Relaxed structures: La3AlO

One point defect at a time was put into La3AlO: Al vacancy; Al-on-La antisite. The perfect cell has 40 atoms. Its lattice was held, and the atoms relaxed.

La3AlO (Pm-3m), relaxed in BEEF-vdW (VASP):
{"group": "Pm-3m", "cell": {"a": 5.058}, "sites": [["Al", "1a", 0, 0, 0], ["La", "3c", 0, 0.5, 0.5], ["O", "1b", 0.5, 0.5, 0.5]]}

A neutral Al vacancy in La3AlO (Pm-3m), 40-atom cell, relaxed in r2SCAN (our DFT code):
{"group": "Pm-3m", "cell": {"a": 10.077}, "sites": [["Al", "1b", 0.5, 0.5, 0.5], ["Al", "3c", 0, 0.5, 0.5], ["Al", "3d", 0, 0, 0.5], ["La", "12i", 0, 0.2539, 0.2539], ["La", "12j", 0.2506, 0.2506, 0.5], ["O", "8g", 0.2492, 0.2492, 0.2492]]}

A neutral Al vacancy in La3AlO (Pm-3m), 40-atom cell, relaxed in PBEsol (our DFT code):
{"group": "Pm-3m", "cell": {"a": 9.939}, "sites": [["Al", "1b", 0.5, 0.5, 0.5], ["Al", "3c", 0, 0.5, 0.5], ["Al", "3d", 0, 0, 0.5], ["La", "12i", 0, 0.2531, 0.2531], ["La", "12j", 0.2504, 0.2504, 0.5], ["O", "8g", 0.2495, 0.2495, 0.2495]]}

A neutral Al vacancy in La3AlO (Pm-3m), 40-atom cell, relaxed in BEEF-vdW (VASP):
{"group": "Pm-3m", "cell": {"a": 10.117}, "sites": [["Al", "1b", 0.5, 0.5, 0.5], ["Al", "3c", 0, 0.5, 0.5], ["Al", "3d", 0, 0, 0.5], ["La", "12i", 0, 0.253, 0.253], ["La", "12j", 0.2503, 0.2503, 0.5], ["O", "8g", 0.2493, 0.2493, 0.2493]]}

A neutral Al vacancy in La3AlO (Pm-3m), 40-atom cell, relaxed in r2SCAN+SOC (our DFT code):
{"group": "Pm-3m", "cell": {"a": 10.076}, "sites": [["Al", "1b", 0.5, 0.5, 0.5], ["Al", "3c", 0, 0.5, 0.5], ["Al", "3d", 0, 0, 0.5], ["La", "12i", 0, 0.2539, 0.2539], ["La", "12j", 0.2508, 0.2508, 0.5], ["O", "8g", 0.2492, 0.2492, 0.2492]]}

A neutral Al-on-La antisite in La3AlO (Pm-3m), 40-atom cell, relaxed in r2SCAN (our DFT code):
{"group": "P4mm", "cell": {"a": 10.077, "c": 10.077}, "sites": [["Al", "1a", 0, 0, 0.0199], ["Al", "4d", 0.2488, 0.2488, 0.5003], ["Al", "4d", 0.2538, 0.2538, 0.001], ["La", "1a", 0, 0, 0.4819], ["La", "1b", 0.5, 0.5, 0.0012], ["La", "1b", 0.5, 0.5, 0.5014], ["La", "2c", 0, 0.5, 0.002], ["La", "2c", 0, 0.5, 0.5028], ["La", "4e", 0, 0.2423, 0.7642], ["La", "4e", 0, 0.2501, 0.2367], ["La", "4f", 0.2482, 0.5, 0.7529], ["La", "4f", 0.2495, 0.5, 0.2505], ["O", "1a", 0, 0, 0.2085], ["O", "1a", 0, 0, 0.7139], ["O", "1b", 0.5, 0.5, 0.2514], ["O", "1b", 0.5, 0.5, 0.7514], ["O", "2c", 0, 0.5, 0.2549], ["O", "2c", 0, 0.5, 0.7525]]}

A neutral Al-on-La antisite in La3AlO (Pm-3m), 40-atom cell, relaxed in PBEsol (our DFT code):
{"group": "P4mm", "cell": {"a": 9.939, "c": 9.939}, "sites": [["Al", "1a", 0, 0, 0.0185], ["Al", "4d", 0.2484, 0.2484, 0.5004], ["Al", "4d", 0.2525, 0.2525, 0.0009], ["La", "1a", 0, 0, 0.4836], ["La", "1b", 0.5, 0.5, 0.0009], ["La", "1b", 0.5, 0.5, 0.5013], ["La", "2c", 0, 0.5, 0.0016], ["La", "2c", 0, 0.5, 0.5023], ["La", "4e", 0, 0.2435, 0.7614], ["La", "4e", 0, 0.25, 0.2379], ["La", "4f", 0.2487, 0.5, 0.7525], ["La", "4f", 0.2498, 0.5, 0.2504], ["O", "1a", 0, 0, 0.2139], ["O", "1a", 0, 0, 0.7216], ["O", "1b", 0.5, 0.5, 0.2512], ["O", "1b", 0.5, 0.5, 0.7511], ["O", "2c", 0, 0.5, 0.2539], ["O", "2c", 0, 0.5, 0.7525]]}

A neutral Al-on-La antisite in La3AlO (Pm-3m), 40-atom cell, relaxed in BEEF-vdW (VASP):
{"group": "P4mm", "cell": {"a": 10.117, "c": 10.117}, "sites": [["Al", "1a", 0, 0, 0.0181], ["Al", "4d", 0.2485, 0.2485, 0.5006], ["Al", "4d", 0.2544, 0.2544, 0.0013], ["La", "1a", 0, 0, 0.4838], ["La", "1b", 0.5, 0.5, 0.0007], ["La", "1b", 0.5, 0.5, 0.5008], ["La", "2c", 0, 0.5, 0.0013], ["La", "2c", 0, 0.5, 0.5022], ["La", "4e", 0, 0.2426, 0.7658], ["La", "4e", 0, 0.2499, 0.2364], ["La", "4f", 0.2486, 0.5, 0.7516], ["La", "4f", 0.2497, 0.5, 0.2503], ["O", "1a", 0, 0, 0.2105], ["O", "1a", 0, 0, 0.7168], ["O", "1b", 0.5, 0.5, 0.251], ["O", "1b", 0.5, 0.5, 0.7508], ["O", "2c", 0, 0.5, 0.2545], ["O", "2c", 0, 0.5, 0.752]]}

A neutral Al-on-La antisite in La3AlO (Pm-3m), 40-atom cell, relaxed in r2SCAN+SOC (our DFT code):
{"group": "P4mm", "cell": {"a": 10.076, "c": 10.076}, "sites": [["Al", "1a", 0, 0, 0.0201], ["Al", "4d", 0.2489, 0.2489, 0.5004], ["Al", "4d", 0.2539, 0.2539, 0.001], ["La", "1a", 0, 0, 0.4821], ["La", "1b", 0.5, 0.5, 0.0013], ["La", "1b", 0.5, 0.5, 0.5014], ["La", "2c", 0, 0.5, 0.002], ["La", "2c", 0, 0.5, 0.5027], ["La", "4e", 0, 0.2424, 0.7639], ["La", "4e", 0, 0.2501, 0.2367], ["La", "4f", 0.2481, 0.5, 0.7529], ["La", "4f", 0.2495, 0.5, 0.2505], ["O", "1a", 0, 0, 0.2087], ["O", "1a", 0, 0, 0.7145], ["O", "1b", 0.5, 0.5, 0.2514], ["O", "1b", 0.5, 0.5, 0.7515], ["O", "2c", 0, 0.5, 0.2549], ["O", "2c", 0, 0.5, 0.7525]]}
